Relaxed structures: La2Zn2AsSbO2

Biaxial strain was applied to La2Zn2AsSbO2 in the (001) plane. Positive strain is tensile. The atoms and the rest of the lattice relaxed, so that the only stress is the imposed one.

La2Zn2AsSbO2 (P4mm), relaxed in HSE06 (our DFT code):
{"group": "P4mm", "cell": {"a": 4.161, "c": 9.382}, "sites": [["As", "1b", 0.5, 0.5, 0.8123], ["La", "1a", 0, 0, 0.0027], ["La", "1b", 0.5, 0.5, 0.2528], ["O", "2c", 0, 0.5, 0.1283], ["Sb", "1a", 0, 0, 0.463], ["Zn", "2c", 0, 0.5, 0.6482]]}

La2Zn2AsSbO2 (P4mm), relaxed in AM05 (VASP):
{"group": "P4mm", "cell": {"a": 4.121, "c": 9.22}, "sites": [["As", "1b", 0.5, 0.5, 0.8156], ["La", "1a", 0, 0, 0.9985], ["La", "1b", 0.5, 0.5, 0.2547], ["O", "2c", 0, 0.5, 0.1277], ["Sb", "1a", 0, 0, 0.4611], ["Zn", "2c", 0, 0.5, 0.6491]]}

La2Zn2AsSbO2 (P4mm), relaxed in GAM (VASP):
{"group": "P4mm", "cell": {"a": 4.216, "c": 9.692}, "sites": [["As", "1b", 0.5, 0.5, 0.8121], ["La", "1a", 0, 0, 0.0054], ["La", "1b", 0.5, 0.5, 0.2501], ["O", "2c", 0, 0.5, 0.1282], ["Sb", "1a", 0, 0, 0.4629], ["Zn", "2c", 0, 0.5, 0.6484]]}

La2Zn2AsSbO2 (P4mm), relaxed in LDA (CP2K):
{"group": "P4mm", "cell": {"a": 4.096, "c": 9.127}, "sites": [["As", "1b", 0.5, 0.5, 0.8163], ["La", "1a", 0, 0, 0.9958], ["La", "1b", 0.5, 0.5, 0.2563], ["O", "2c", 0, 0.5, 0.1276], ["Sb", "1a", 0, 0, 0.4616], ["Zn", "2c", 0, 0.5, 0.6493]]}

La2Zn2AsSbO2 (P4mm), +0.8% biaxial strain in the (001) plane, relaxed in HSE06 (our DFT code):
{"group": "P4mm", "cell": {"a": 4.194, "c": 9.315}, "sites": [["As", "1b", 0.5, 0.5, 0.8124], ["La", "1a", 0, 0, 0.0036], ["La", "1b", 0.5, 0.5, 0.2519], ["O", "2c", 0, 0.5, 0.1284], ["Sb", "1a", 0, 0, 0.4627], ["Zn", "2c", 0, 0.5, 0.6481]]}

La2Zn2AsSbO2 (P4mm), +0.8% biaxial strain in the (001) plane, relaxed in PBEsol (our DFT code):
{"group": "P4mm", "cell": {"a": 4.151, "c": 9.111}, "sites": [["As", "1b", 0.5, 0.5, 0.8162], ["La", "1a", 0, 0, 0.9987], ["La", "1b", 0.5, 0.5, 0.2545], ["O", "2c", 0, 0.5, 0.1278], ["Sb", "1a", 0, 0, 0.4605], ["Zn", "2c", 0, 0.5, 0.6491]]}

La2Zn2AsSbO2 (P4mm), +0.8% biaxial strain in the (001) plane, relaxed in r2SCAN (our DFT code):
{"group": "P4mm", "cell": {"a": 4.191, "c": 9.293}, "sites": [["As", "1b", 0.5, 0.5, 0.8118], ["La", "1a", 0, 0, 0.001], ["La", "1b", 0.5, 0.5, 0.2531], ["O", "2c", 0, 0.5, 0.1281], ["Sb", "1a", 0, 0, 0.4645], ["Zn", "2c", 0, 0.5, 0.6486]]}

La2Zn2AsSbO2 (P4mm), +0.8% biaxial strain in the (001) plane, relaxed in AM05 (VASP):
{"group": "P4mm", "cell": {"a": 4.153, "c": 9.147}, "sites": [["As", "1b", 0.5, 0.5, 0.8158], ["La", "1a", 0, 0, 0.9993], ["La", "1b", 0.5, 0.5, 0.2539], ["O", "2c", 0, 0.5, 0.1278], ["Sb", "1a", 0, 0, 0.4608], ["Zn", "2c", 0, 0.5, 0.6491]]}

La2Zn2AsSbO2 (P4mm), +0.8% biaxial strain in the (001) plane, relaxed in GAM (VASP):
{"group": "P4mm", "cell": {"a": 4.25, "c": 9.631}, "sites": [["As", "1b", 0.5, 0.5, 0.8125], ["La", "1a", 0, 0, 0.0062], ["La", "1b", 0.5, 0.5, 0.2487], ["O", "2c", 0, 0.5, 0.1282], ["Sb", "1a", 0, 0, 0.4629], ["Zn", "2c", 0, 0.5, 0.6485]]}

La2Zn2AsSbO2 (P4mm), +1.6% biaxial strain in the (001) plane, relaxed in HSE06 (our DFT code):
{"group": "P4mm", "cell": {"a": 4.227, "c": 9.247}, "sites": [["As", "1b", 0.5, 0.5, 0.8125], ["La", "1a", 0, 0, 0.0046], ["La", "1b", 0.5, 0.5, 0.251], ["O", "2c", 0, 0.5, 0.1285], ["Sb", "1a", 0, 0, 0.4625], ["Zn", "2c", 0, 0.5, 0.648]]}

La2Zn2AsSbO2 (P4mm), +1.6% biaxial strain in the (001) plane, relaxed in PBEsol (our DFT code):
{"group": "P4mm", "cell": {"a": 4.184, "c": 9.027}, "sites": [["As", "1b", 0.5, 0.5, 0.8166], ["La", "1a", 0, 0, 0.9992], ["La", "1b", 0.5, 0.5, 0.2536], ["O", "2c", 0, 0.5, 0.1278], ["Sb", "1a", 0, 0, 0.4602], ["Zn", "2c", 0, 0.5, 0.6492]]}

La2Zn2AsSbO2 (P4mm), +1.6% biaxial strain in the (001) plane, relaxed in r2SCAN (our DFT code):
{"group": "P4mm", "cell": {"a": 4.224, "c": 9.223}, "sites": [["As", "1b", 0.5, 0.5, 0.8119], ["La", "1a", 0, 0, 0.0019], ["La", "1b", 0.5, 0.5, 0.2523], ["O", "2c", 0, 0.5, 0.1281], ["Sb", "1a", 0, 0, 0.4642], ["Zn", "2c", 0, 0.5, 0.6485]]}

La2Zn2AsSbO2 (P4mm), +1.6% biaxial strain in the (001) plane, relaxed in AM05 (VASP):
{"group": "P4mm", "cell": {"a": 4.186, "c": 9.068}, "sites": [["As", "1b", 0.5, 0.5, 0.8162], ["La", "1a", 0, 0, 0.9999], ["La", "1b", 0.5, 0.5, 0.253], ["O", "2c", 0, 0.5, 0.1278], ["Sb", "1a", 0, 0, 0.4606], ["Zn", "2c", 0, 0.5, 0.6492]]}

La2Zn2AsSbO2 (P4mm), +1.6% biaxial strain in the (001) plane, relaxed in GAM (VASP):
{"group": "P4mm", "cell": {"a": 4.284, "c": 9.563}, "sites": [["As", "1b", 0.5, 0.5, 0.8127], ["La", "1a", 0, 0, 0.0072], ["La", "1b", 0.5, 0.5, 0.2479], ["O", "2c", 0, 0.5, 0.1283], ["Sb", "1a", 0, 0, 0.4626], ["Zn", "2c", 0, 0.5, 0.6484]]}

La2Zn2AsSbO2 (P4mm), +2.4% biaxial strain in the (001) plane, relaxed in HSE06 (our DFT code):
{"group": "P4mm", "cell": {"a": 4.261, "c": 9.178}, "sites": [["As", "1b", 0.5, 0.5, 0.8127], ["La", "1a", 0, 0, 0.0056], ["La", "1b", 0.5, 0.5, 0.25], ["O", "2c", 0, 0.5, 0.1285], ["Sb", "1a", 0, 0, 0.4623], ["Zn", "2c", 0, 0.5, 0.648]]}

La2Zn2AsSbO2 (P4mm), +2.4% biaxial strain in the (001) plane, relaxed in PBEsol (our DFT code):
{"group": "P4mm", "cell": {"a": 4.217, "c": 8.948}, "sites": [["As", "1b", 0.5, 0.5, 0.817], ["La", "1a", 0, 0, 0.0001], ["La", "1b", 0.5, 0.5, 0.2526], ["O", "2c", 0, 0.5, 0.1278], ["Sb", "1a", 0, 0, 0.4599], ["Zn", "2c", 0, 0.5, 0.6492]]}

La2Zn2AsSbO2 (P4mm), +2.4% biaxial strain in the (001) plane, relaxed in r2SCAN (our DFT code):
{"group": "P4mm", "cell": {"a": 4.258, "c": 9.151}, "sites": [["As", "1b", 0.5, 0.5, 0.8121], ["La", "1a", 0, 0, 0.0029], ["La", "1b", 0.5, 0.5, 0.2513], ["O", "2c", 0, 0.5, 0.1282], ["Sb", "1a", 0, 0, 0.464], ["Zn", "2c", 0, 0.5, 0.6485]]}

La2Zn2AsSbO2 (P4mm), +2.4% biaxial strain in the (001) plane, relaxed in AM05 (VASP):
{"group": "P4mm", "cell": {"a": 4.219, "c": 8.988}, "sites": [["As", "1b", 0.5, 0.5, 0.8165], ["La", "1a", 0, 0, 0.0007], ["La", "1b", 0.5, 0.5, 0.252], ["O", "2c", 0, 0.5, 0.1279], ["Sb", "1a", 0, 0, 0.4603], ["Zn", "2c", 0, 0.5, 0.6492]]}

La2Zn2AsSbO2 (P4mm), +2.4% biaxial strain in the (001) plane, relaxed in GAM (VASP):
{"group": "P4mm", "cell": {"a": 4.317, "c": 9.494}, "sites": [["As", "1b", 0.5, 0.5, 0.8129], ["La", "1a", 0, 0, 0.0082], ["La", "1b", 0.5, 0.5, 0.2471], ["O", "2c", 0, 0.5, 0.1284], ["Sb", "1a", 0, 0, 0.4623], ["Zn", "2c", 0, 0.5, 0.6482]]}

La2Zn2AsSbO2 (P4mm), +2.4% biaxial strain in the (001) plane, relaxed in LDA (CP2K):
{"group": "P4mm", "cell": {"a": 4.194, "c": 8.887}, "sites": [["As", "1b", 0.5, 0.5, 0.8175], ["La", "1a", 0, 0, 0.9976], ["La", "1b", 0.5, 0.5, 0.2537], ["O", "2c", 0, 0.5, 0.1276], ["Sb", "1a", 0, 0, 0.4607], ["Zn", "2c", 0, 0.5, 0.6495]]}

La2Zn2AsSbO2 (P4mm), +2.4% biaxial strain in the (001) plane, other dimensions held, relaxed in HSE06 (our DFT code):
{"group": "P4mm", "cell": {"a": 4.261, "c": 9.382}, "sites": [["As", "1b", 0.5, 0.5, 0.8106], ["La", "1a", 0, 0, 0.0071], ["La", "1b", 0.5, 0.5, 0.2489], ["O", "2c", 0, 0.5, 0.1285], ["Sb", "1a", 0, 0, 0.4643], ["Zn", "2c", 0, 0.5, 0.6479]]}

La2Zn2AsSbO2 (P4mm), +2.4% biaxial strain in the (001) plane, other dimensions held, relaxed in PBEsol (our DFT code):
{"group": "P4mm", "cell": {"a": 4.217, "c": 9.187}, "sites": [["As", "1b", 0.5, 0.5, 0.8145], ["La", "1a", 0, 0, 0.002], ["La", "1b", 0.5, 0.5, 0.2509], ["O", "2c", 0, 0.5, 0.1278], ["Sb", "1a", 0, 0, 0.4625], ["Zn", "2c", 0, 0.5, 0.6491]]}

La2Zn2AsSbO2 (P4mm), +2.4% biaxial strain in the (001) plane, other dimensions held, relaxed in r2SCAN (our DFT code):
{"group": "P4mm", "cell": {"a": 4.258, "c": 9.363}, "sites": [["As", "1b", 0.5, 0.5, 0.8101], ["La", "1a", 0, 0, 0.0043], ["La", "1b", 0.5, 0.5, 0.25], ["O", "2c", 0, 0.5, 0.1281], ["Sb", "1a", 0, 0, 0.4661], ["Zn", "2c", 0, 0.5, 0.6485]]}

La2Zn2AsSbO2 (P4mm), +2.4% biaxial strain in the (001) plane, other dimensions held, relaxed in AM05 (VASP):
{"group": "P4mm", "cell": {"a": 4.219, "c": 9.221}, "sites": [["As", "1b", 0.5, 0.5, 0.8141], ["La", "1a", 0, 0, 0.0027], ["La", "1b", 0.5, 0.5, 0.2505], ["O", "2c", 0, 0.5, 0.1278], ["Sb", "1a", 0, 0, 0.4628], ["Zn", "2c", 0, 0.5, 0.649]]}

La2Zn2AsSbO2 (P4mm), +2.4% biaxial strain in the (001) plane, other dimensions held, relaxed in GAM (VASP):
{"group": "P4mm", "cell": {"a": 4.317, "c": 9.693}, "sites": [["As", "1b", 0.5, 0.5, 0.8112], ["La", "1a", 0, 0, 0.0094], ["La", "1b", 0.5, 0.5, 0.2455], ["O", "2c", 0, 0.5, 0.1282], ["Sb", "1a", 0, 0, 0.4644], ["Zn", "2c", 0, 0.5, 0.6483]]}
